Relaxed structures: V2WFe

One point defect at a time was put into V2WFe: Fe vacancy; W-on-Fe antisite; W vacancy. The perfect cell has 32 atoms. Its lattice was held, and the atoms relaxed.

V2WFe (Fm-3m), relaxed in LDA (VASP):
{"group": "Fm-3m", "cell": {"a": 5.848}, "sites": [["Fe", "4b", 0, 0, 0.5], ["V", "8c", 0.25, 0.25, 0.25], ["W", "4a", 0, 0, 0]]}

V2WFe (Fm-3m), relaxed in BEEF-vdW (VASP):
{"group": "Fm-3m", "cell": {"a": 5.969}, "sites": [["Fe", "4b", 0, 0, 0.5], ["V", "8c", 0.25, 0.25, 0.25], ["W", "4a", 0, 0, 0]]}

A neutral Fe vacancy in V2WFe (Fm-3m), 32-atom cell, relaxed in r2SCAN (our DFT code):
{"group": "Fm-3m", "cell": {"a": 11.849}, "sites": [["Fe", "4a", 0, 0, 0], ["Fe", "24d", 0, 0.25, 0.25], ["V", "32f", 0.1241, 0.1241, 0.3759], ["V", "32f", 0.1252, 0.1252, 0.1252], ["W", "8c", 0.25, 0.25, 0.25], ["W", "24e", 0, 0, 0.2496]]}

A neutral Fe vacancy in V2WFe (Fm-3m), 32-atom cell, relaxed in PBEsol (our DFT code):
{"group": "Fm-3m", "cell": {"a": 11.781}, "sites": [["Fe", "4a", 0, 0, 0], ["Fe", "24d", 0, 0.25, 0.25], ["V", "32f", 0.1242, 0.1242, 0.3758], ["V", "32f", 0.125, 0.125, 0.125], ["W", "8c", 0.25, 0.25, 0.25], ["W", "24e", 0, 0, 0.2498]]}

A neutral Fe vacancy in V2WFe (Fm-3m), 32-atom cell, relaxed in BEEF-vdW (VASP):
{"group": "Fm-3m", "cell": {"a": 11.938}, "sites": [["Fe", "4a", 0, 0, 0], ["Fe", "24d", 0, 0.25, 0.25], ["V", "32f", 0.124, 0.124, 0.376], ["V", "32f", 0.1251, 0.1251, 0.1251], ["W", "8c", 0.25, 0.25, 0.25], ["W", "24e", 0, 0, 0.2497]]}

A neutral W-on-Fe antisite in V2WFe (Fm-3m), 32-atom cell, relaxed in r2SCAN (our DFT code):
{"group": "Fm-3m", "cell": {"a": 11.849}, "sites": [["Fe", "4a", 0, 0, 0], ["Fe", "24d", 0, 0.25, 0.25], ["V", "32f", 0.1247, 0.1247, 0.1247], ["V", "32f", 0.1266, 0.1266, 0.3734], ["W", "4b", 0, 0, 0.5], ["W", "8c", 0.25, 0.25, 0.25], ["W", "24e", 0, 0, 0.2479]]}

A neutral W-on-Fe antisite in V2WFe (Fm-3m), 32-atom cell, relaxed in PBEsol (our DFT code):
{"group": "Fm-3m", "cell": {"a": 11.781}, "sites": [["Fe", "4a", 0, 0, 0], ["Fe", "24d", 0, 0.25, 0.25], ["V", "32f", 0.1247, 0.1247, 0.1247], ["V", "32f", 0.1265, 0.1265, 0.3735], ["W", "4b", 0, 0, 0.5], ["W", "8c", 0.25, 0.25, 0.25], ["W", "24e", 0, 0, 0.2478]]}

A neutral W-on-Fe antisite in V2WFe (Fm-3m), 32-atom cell, relaxed in BEEF-vdW (VASP):
{"group": "Fm-3m", "cell": {"a": 11.938}, "sites": [["Fe", "4a", 0, 0, 0], ["Fe", "24d", 0, 0.25, 0.25], ["V", "32f", 0.1247, 0.1247, 0.1247], ["V", "32f", 0.1265, 0.1265, 0.3735], ["W", "4b", 0, 0, 0.5], ["W", "8c", 0.25, 0.25, 0.25], ["W", "24e", 0, 0, 0.248]]}

A neutral W vacancy in V2WFe (Fm-3m), 32-atom cell, relaxed in r2SCAN (our DFT code):
{"group": "Fm-3m", "cell": {"a": 11.849}, "sites": [["Fe", "8c", 0.25, 0.25, 0.25], ["Fe", "24e", 0, 0, 0.2474], ["V", "32f", 0.1204, 0.1204, 0.1204], ["V", "32f", 0.1262, 0.1262, 0.3738], ["W", "4b", 0, 0, 0.5], ["W", "24d", 0, 0.25, 0.25]]}

A neutral W vacancy in V2WFe (Fm-3m), 32-atom cell, relaxed in PBEsol (our DFT code):
{"group": "Fm-3m", "cell": {"a": 11.781}, "sites": [["Fe", "8c", 0.25, 0.25, 0.25], ["Fe", "24e", 0, 0, 0.248], ["V", "32f", 0.1207, 0.1207, 0.1207], ["V", "32f", 0.126, 0.126, 0.374], ["W", "4b", 0, 0, 0.5], ["W", "24d", 0, 0.25, 0.25]]}

A neutral W vacancy in V2WFe (Fm-3m), 32-atom cell, relaxed in LDA (VASP):
{"group": "Fm-3m", "cell": {"a": 11.695}, "sites": [["Fe", "8c", 0.25, 0.25, 0.25], ["Fe", "24e", 0, 0, 0.2475], ["V", "32f", 0.1207, 0.1207, 0.1207], ["V", "32f", 0.126, 0.126, 0.374], ["W", "4b", 0, 0, 0.5], ["W", "24d", 0, 0.25, 0.25]]}

A neutral W vacancy in V2WFe (Fm-3m), 32-atom cell, relaxed in BEEF-vdW (VASP):
{"group": "Fm-3m", "cell": {"a": 11.938}, "sites": [["Fe", "8c", 0.25, 0.25, 0.25], ["Fe", "24e", 0, 0, 0.2481], ["V", "32f", 0.1204, 0.1204, 0.1204], ["V", "32f", 0.1261, 0.1261, 0.3739], ["W", "4b", 0, 0, 0.5], ["W", "24d", 0, 0.25, 0.25]]}
